Relaxed structures: TiO2

Hydrostatic pressure was applied to TiO2. The atoms and the lattice relaxed at each pressure.

TiO2 (Fd-3m), at 3 GPa, relaxed in PBE (VASP):
{"group": "Fd-3m", "origin": 2, "cell": {"a": 8.317}, "sites": [["O", "16d", 0, 0, 0.5], ["Ti", "8b", 0.125, 0.125, 0.625]]}

TiO2 (Fd-3m), at 4.5 GPa, relaxed in PBE (VASP):
{"group": "Fd-3m", "origin": 2, "cell": {"a": 8.278}, "sites": [["O", "16d", 0, 0, 0.5], ["Ti", "8b", 0.125, 0.125, 0.625]]}
